Relaxed structures: Sr2Zn2As3

In Sr2Zn2As3, one Zn atom in 12 (site 1 of 2) was replaced by Al or Cd. All runs used one cell of 42 atoms, in which the atoms and the lattice relaxed.

Sr2Zn2As3 (C2/m), relaxed in r2SCAN+D4:
{"group": "C2/m", "cell": {"a": 16.212, "b": 4.269, "c": 11.922, "beta": 126.36}, "sites": [["As", "4i", 0.0752, 0.5, 0.6251], ["As", "4i", 0.1089, 0, 0.9563], ["As", "4i", 0.1505, 0.5, 0.2948], ["Sr", "4i", 0.107, 0, 0.4505], ["Sr", "4i", 0.2337, 0, 0.8369], ["Zn", "4i", 0.0384, 0.5, 0.8127], ["Zn", "4i", 0.0881, 0, 0.1496]]}

Sr2Zn2As3 (C2/m), relaxed in r2SCANh:
{"group": "C2/m", "cell": {"a": 16.273, "b": 4.276, "c": 11.96, "beta": 126.26}, "sites": [["As", "4i", 0.0743, 0.5, 0.6245], ["As", "4i", 0.1092, 0, 0.9566], ["As", "4i", 0.1503, 0.5, 0.2944], ["Sr", "4i", 0.1073, 0, 0.4511], ["Sr", "4i", 0.2335, 0, 0.8365], ["Zn", "4i", 0.0378, 0.5, 0.8134], ["Zn", "4i", 0.0879, 0, 0.1495]]}

Al substituting for Zn (site 1 of 2) in Sr2Zn2As3 (C2/m), 1 in 12, relaxed in r2SCAN:
42
Lattice="-8.1039 6.4299 -0.012 8.1039 6.4299 0.012 -1.0478 6.4299 -9.7098" pbc="T T T"
As -3.097 10.72 -9.281
As 5.048 12.86 -9.27
As -3.097 14.999 -9.281
Al -0.743 6.43 -8.288
Zn -0.681 10.737 -8.282
Zn -0.681 14.982 -8.282
Sr 2.171 8.596 -8.108
Sr -5.933 10.694 -8.12
Sr 2.142 12.86 -8.108
Zn -3.032 8.602 -7.888
Zn 5.072 10.687 -7.876
Zn -2.995 12.86 -7.893
As -0.683 8.519 -6.886
As -0.683 17.2 -6.886
As -0.68 12.86 -6.846
As -4.899 8.571 -6.085
As 3.205 10.719 -6.073
As -4.897 12.86 -6.091
Sr -2.534 6.43 -5.272
Sr 5.603 8.572 -5.32
Sr -2.501 10.718 -5.331
Sr 1.467 8.558 -4.373
Sr -6.637 10.731 -4.385
Sr 1.452 12.86 -4.387
As 3.864 6.43 -3.615
As -4.26 8.573 -3.602
As 3.844 10.717 -3.59
As -0.36 2.159 -2.879
As -0.364 6.43 -2.852
As -0.36 10.7 -2.879
Zn 1.952 6.43 -1.803
Zn -6.168 8.595 -1.814
Zn 1.936 10.695 -1.802
Sr -3.189 6.43 -1.572
Sr 4.925 8.585 -1.587
Sr -3.179 10.704 -1.599
Zn -0.392 12.86 -1.557
Zn -0.36 4.295 -1.456
Zn -0.36 8.565 -1.456
As 2.078 4.293 -0.416
As -6.074 6.43 -0.401
As 2.078 8.567 -0.416

Al substituting for Zn (site 1 of 2) in Sr2Zn2As3 (C2/m), 1 in 12, relaxed in PBEsol:
42
Lattice="-8.0103 6.3927 0.0111 8.0103 6.3927 -0.0111 -1.0083 6.3927 -9.5618" pbc="T T T"
As -3.048 10.656 -9.132
As 4.992 12.785 -9.142
As -3.048 14.915 -9.132
Al -0.699 6.393 -8.151
Zn -0.646 10.674 -8.144
Zn -0.646 14.897 -8.144
Sr 2.158 8.544 -8.004
Sr -5.852 10.634 -7.993
Sr 2.126 12.785 -8
Zn -2.995 8.546 -7.755
Zn 5.015 10.632 -7.766
Zn -2.968 12.785 -7.762
As -0.648 8.485 -6.76
As -0.648 17.086 -6.76
As -0.65 12.785 -6.729
As -4.863 8.521 -5.972
As 3.147 10.657 -5.984
As -4.862 12.785 -5.985
Sr 5.541 8.52 -5.279
Sr -2.469 10.658 -5.268
Sr -2.497 6.393 -5.214
Sr 1.469 8.508 -4.29
Sr -6.541 10.67 -4.279
Sr 1.454 12.785 -4.3
As 3.861 6.393 -3.574
As 3.846 10.655 -3.556
As -4.164 8.524 -3.545
As -0.355 2.149 -2.844
As -0.356 6.393 -2.819
As -0.355 10.637 -2.844
Zn 1.963 6.393 -1.79
Zn -6.065 8.546 -1.778
Zn 1.945 10.632 -1.789
Sr 4.88 8.534 -1.571
Sr -3.13 10.644 -1.56
Sr -3.134 6.393 -1.537
Zn -0.387 12.785 -1.534
Zn -0.353 4.269 -1.437
Zn -0.353 8.516 -1.437
As 2.07 4.268 -0.419
As -5.982 6.393 -0.397
As 2.07 8.517 -0.419

Al substituting for Zn (site 1 of 2) in Sr2Zn2As3 (C2/m), 1 in 12, relaxed in r2SCAN+D4:
42
Lattice="-8.0728 6.4104 -0.0081 8.0728 6.4104 0.0081 -1.0392 6.4104 -9.6663" pbc="T T T"
As -3.082 10.688 -9.239
As 5.03 12.821 -9.232
As -3.082 14.954 -9.239
Al -0.735 6.41 -8.248
Zn -0.673 10.704 -8.241
Zn -0.673 14.937 -8.241
Sr 2.165 8.57 -8.074
Sr -5.907 10.662 -8.082
Sr 2.137 12.821 -8.074
Zn -3.02 8.575 -7.851
Zn -2.984 12.821 -7.854
Zn 5.053 10.656 -7.843
As -0.675 8.495 -6.849
As -0.673 12.821 -6.809
As -0.675 17.147 -6.849
As -4.883 8.544 -6.056
As -4.882 12.821 -6.061
As 3.19 10.687 -6.048
Sr 5.584 8.547 -5.299
Sr -2.489 10.684 -5.307
Sr -2.521 6.41 -5.248
Sr 1.462 8.533 -4.355
Sr -6.611 10.698 -4.363
Sr 1.448 12.821 -4.369
As 3.857 6.41 -3.602
As -4.236 8.546 -3.584
As 3.837 10.685 -3.576
As -0.359 2.153 -2.87
As -0.359 10.668 -2.87
As -0.362 6.41 -2.844
Zn 1.949 6.41 -1.798
Zn -6.139 8.569 -1.804
Zn 1.933 10.663 -1.796
Sr -3.175 6.41 -1.563
Sr 4.907 8.559 -1.582
Sr -3.166 10.672 -1.59
Zn -0.391 12.821 -1.553
Zn -0.359 4.281 -1.452
Zn -0.359 8.539 -1.452
As 2.072 4.28 -0.415
As -6.048 6.41 -0.396
As 2.072 8.541 -0.415

Al substituting for Zn (site 1 of 2) in Sr2Zn2As3 (C2/m), 1 in 12, relaxed in HSE06:
42
Lattice="-8.1207 6.4352 -0.0134 8.1207 6.4352 0.0134 -1.0516 6.4352 -9.7546" pbc="T T T"
As -3.117 10.731 -9.34
As 5.059 12.87 -9.319
As -3.117 15.009 -9.34
Al -0.746 6.435 -8.318
Zn -0.688 10.743 -8.308
Zn -0.688 14.998 -8.308
Sr 2.177 8.601 -8.135
Sr -5.944 10.705 -8.148
Sr 2.153 12.87 -8.135
Zn -3.034 8.612 -7.932
Zn 5.086 10.693 -7.919
Zn -2.992 12.87 -7.936
As -0.68 8.517 -6.905
As -0.676 12.87 -6.857
As -0.68 17.224 -6.905
As -4.909 8.579 -6.108
As 3.212 10.727 -6.095
As -4.906 12.87 -6.109
Sr -2.546 6.435 -5.296
Sr 5.608 8.58 -5.334
Sr -2.512 10.726 -5.347
Sr 1.473 8.566 -4.4
Sr -6.647 10.74 -4.414
Sr 1.461 12.87 -4.415
As 3.87 6.435 -3.639
As -4.272 8.579 -3.626
As 3.848 10.726 -3.613
As -0.367 2.161 -2.91
As -0.371 6.435 -2.886
As -0.367 10.709 -2.91
Zn 1.943 6.435 -1.802
Zn -6.19 8.601 -1.813
Zn 1.931 10.705 -1.799
Sr -3.204 6.435 -1.591
Sr 4.93 8.594 -1.602
Sr -3.19 10.712 -1.615
Zn -0.388 12.87 -1.575
Zn -0.359 4.299 -1.476
Zn -0.359 8.571 -1.476
As 2.095 4.296 -0.403
As -6.08 6.435 -0.384
As 2.095 8.574 -0.403

Cd substituting for Zn (site 1 of 2) in Sr2Zn2As3 (C2/m), 1 in 12, relaxed in r2SCAN:
42
Lattice="-8.1599 6.4507 0.007 8.1599 6.4507 -0.007 -1.032 6.4507 -9.6577" pbc="T T T"
As 4.971 12.901 -9.268
As -3.117 10.75 -9.235
As -3.117 15.053 -9.235
Cd -0.624 6.451 -8.196
Zn -0.666 10.778 -8.211
Zn -0.666 15.025 -8.211
Sr 2.158 8.611 -8.091
Sr -6.002 10.741 -8.084
Sr 2.132 12.901 -8.08
Zn -2.992 12.901 -7.855
Zn -2.984 8.606 -7.841
Zn 5.176 10.746 -7.848
As -0.686 12.901 -6.815
As -0.684 8.709 -6.744
As -0.684 17.094 -6.744
As -4.923 8.598 -6.039
As 3.236 10.754 -6.046
As -4.941 12.901 -6.035
Sr -2.499 6.451 -5.293
Sr 5.64 8.577 -5.302
Sr -2.52 10.775 -5.295
Sr 1.47 8.607 -4.346
Sr -6.69 10.745 -4.339
Sr 1.476 12.901 -4.344
As 3.883 6.451 -3.623
As -4.262 8.602 -3.63
As 3.898 10.75 -3.637
As -0.355 2.148 -2.837
As -0.34 6.451 -2.844
As -0.355 10.754 -2.837
Zn 1.96 6.451 -1.807
Zn -6.197 8.609 -1.823
Zn 1.963 10.743 -1.83
Sr -3.141 6.451 -1.585
Sr 4.969 8.611 -1.583
Sr -3.191 10.741 -1.576
Zn -0.401 12.901 -1.467
Zn -0.368 4.296 -1.441
Zn -0.368 8.605 -1.441
As -5.989 6.451 -0.505
As 2.081 4.299 -0.428
As 2.081 8.602 -0.428

Cd substituting for Zn (site 1 of 2) in Sr2Zn2As3 (C2/m), 1 in 12, relaxed in PBEsol:
42
Lattice="-8.061 6.4007 0.0253 8.061 6.4007 -0.0253 -0.9977 6.4007 -9.5385" pbc="T T T"
As 4.921 12.801 -9.169
As -3.069 10.666 -9.114
As -3.069 14.937 -9.114
Cd -0.599 6.401 -8.089
Zn -0.641 10.694 -8.108
Zn -0.641 14.909 -8.108
Sr 2.143 8.542 -8.003
Sr -5.918 10.66 -7.978
Sr 2.118 12.801 -7.993
Zn 5.102 10.667 -7.754
Zn -2.96 8.535 -7.729
Zn -2.971 12.801 -7.741
As -0.66 12.801 -6.714
As -0.657 8.64 -6.642
As -0.657 16.962 -6.642
As -4.881 8.531 -5.959
As 3.18 10.671 -5.984
As -4.898 12.801 -5.955
Sr 5.573 8.51 -5.272
Sr -2.462 6.401 -5.24
Sr -2.488 10.692 -5.246
Sr 1.471 8.538 -4.276
Sr -6.59 10.664 -4.251
Sr 1.474 12.801 -4.275
As 3.876 6.401 -3.583
As -4.171 8.534 -3.571
As 3.89 10.668 -3.597
As -0.348 2.132 -2.82
As -0.332 6.401 -2.824
As -0.348 10.669 -2.82
Zn 1.974 6.401 -1.8
Zn -6.086 8.545 -1.799
Zn 1.975 10.657 -1.825
Sr -3.095 6.401 -1.552
Sr 4.919 8.545 -1.569
Sr -3.143 10.657 -1.544
Zn -0.361 4.263 -1.428
Zn -0.361 8.538 -1.428
Zn -0.386 12.801 -1.449
As -5.91 6.401 -0.487
As 2.066 4.266 -0.428
As 2.066 8.535 -0.428

Cd substituting for Zn (site 1 of 2) in Sr2Zn2As3 (C2/m), 1 in 12, relaxed in r2SCAN+D4:
42
Lattice="-8.127 6.4305 0.0112 8.127 6.4305 -0.0112 -1.0228 6.4305 -9.6183" pbc="T T T"
As -3.102 10.717 -9.197
As 4.954 12.861 -9.235
As -3.102 15.005 -9.197
Cd -0.615 6.431 -8.159
Zn -0.659 10.744 -8.175
Zn -0.659 14.978 -8.175
Sr 2.153 8.584 -8.06
Sr -5.974 10.708 -8.048
Sr 2.128 12.861 -8.049
Zn -2.973 8.578 -7.807
Zn 5.154 10.713 -7.818
Zn -2.981 12.861 -7.82
As -0.679 12.861 -6.782
As -0.677 8.682 -6.71
As -0.677 17.04 -6.71
As -4.906 8.572 -6.013
As 3.221 10.72 -6.024
As -4.923 12.861 -6.009
Sr -2.485 6.431 -5.27
Sr 5.621 8.55 -5.282
Sr -2.506 10.742 -5.271
Sr 1.466 8.58 -4.329
Sr -6.661 10.712 -4.318
Sr 1.471 12.861 -4.328
As 3.874 6.431 -3.609
As -4.237 8.575 -3.612
As 3.89 10.717 -3.623
As -0.354 2.141 -2.831
As -0.338 6.431 -2.838
As -0.354 10.72 -2.831
Zn 1.958 6.431 -1.801
Zn -6.166 8.583 -1.814
Zn 1.961 10.709 -1.825
Sr -3.127 6.431 -1.577
Sr 4.949 8.585 -1.579
Sr -3.178 10.707 -1.568
Zn -0.398 12.861 -1.462
Zn -0.368 4.283 -1.438
Zn -0.368 8.578 -1.438
As -5.963 6.431 -0.499
As 2.074 4.286 -0.426
As 2.074 8.575 -0.426

Cd substituting for Zn (site 1 of 2) in Sr2Zn2As3 (C2/m), 1 in 12, relaxed in r2SCANh:
42
Lattice="-8.1584 6.4407 0.0026 8.1584 6.4407 -0.0026 -1.037 6.4407 -9.6616" pbc="T T T"
As 4.963 12.881 -9.271
As -3.126 10.734 -9.244
As -3.126 15.029 -9.244
Cd -0.632 6.441 -8.2
Zn -0.672 10.76 -8.213
Zn -0.672 15.002 -8.213
Sr 2.154 8.597 -8.088
Sr -6.005 10.725 -8.085
Sr 2.129 12.881 -8.078
Zn -2.98 8.594 -7.851
Zn 5.178 10.728 -7.853
Zn -2.986 12.881 -7.865
As -0.687 12.881 -6.816
As -0.686 8.693 -6.748
As -0.686 17.07 -6.748
As -4.92 8.585 -6.039
As 3.238 10.737 -6.042
As -4.937 12.881 -6.035
Sr -2.499 6.441 -5.291
Sr 5.64 8.564 -5.295
Sr -2.519 10.758 -5.292
Sr 1.465 8.593 -4.352
Sr 1.471 12.881 -4.35
Sr -6.693 10.729 -4.35
As 3.875 6.441 -3.627
As -4.269 8.588 -3.637
As 3.89 10.734 -3.64
As -0.359 2.145 -2.839
As -0.344 6.441 -2.846
As -0.359 10.737 -2.839
Zn 1.949 6.441 -1.8
Zn -6.206 8.595 -1.82
Zn 1.952 10.727 -1.823
Sr -3.143 6.441 -1.591
Sr 4.966 8.598 -1.584
Sr -3.193 10.724 -1.582
Zn -0.401 12.881 -1.47
Zn -0.367 4.29 -1.443
Zn -0.367 8.592 -1.443
As -5.984 6.441 -0.501
As 2.085 4.293 -0.422
As 2.085 8.589 -0.422

Cd substituting for Zn (site 1 of 2) in Sr2Zn2As3 (C2/m), 1 in 12, relaxed in HSE06:
42
Lattice="-8.1738 6.4621 0.0045 8.1738 6.4621 -0.0045 -1.0368 6.4621 -9.6981" pbc="T T T"
As -3.138 10.769 -9.286
As 4.969 12.924 -9.315
As -3.138 15.079 -9.286
Cd -0.637 6.462 -8.225
Zn -0.673 10.795 -8.235
Zn -0.673 15.054 -8.235
Sr 2.161 8.625 -8.114
Sr -6.013 10.761 -8.11
Sr 2.137 12.924 -8.106
Zn -2.983 8.622 -7.883
Zn 5.19 10.764 -7.888
Zn -2.988 12.924 -7.897
As -0.683 8.717 -6.761
As -0.683 12.924 -6.827
As -0.683 17.131 -6.761
As -4.934 8.613 -6.056
As 3.24 10.773 -6.061
As -4.948 12.924 -6.052
Sr -2.506 6.462 -5.306
Sr 5.649 8.594 -5.315
Sr -2.525 10.792 -5.31
Sr 1.474 8.621 -4.373
Sr -6.7 10.765 -4.368
Sr 1.478 12.924 -4.371
As -4.271 8.617 -3.654
As 3.903 10.77 -3.658
As 3.89 6.462 -3.646
As -0.362 2.152 -2.866
As -0.348 6.462 -2.871
As -0.362 10.772 -2.866
Zn 1.952 6.462 -1.804
Zn -6.22 8.623 -1.821
Zn 1.954 10.763 -1.825
Sr -3.152 6.462 -1.599
Sr 4.975 8.626 -1.595
Sr -3.199 10.76 -1.591
Zn -0.366 4.304 -1.458
Zn -0.366 8.62 -1.458
Zn -0.398 12.924 -1.485
As -5.99 6.462 -0.488
As 2.098 4.307 -0.416
As 2.098 8.617 -0.416
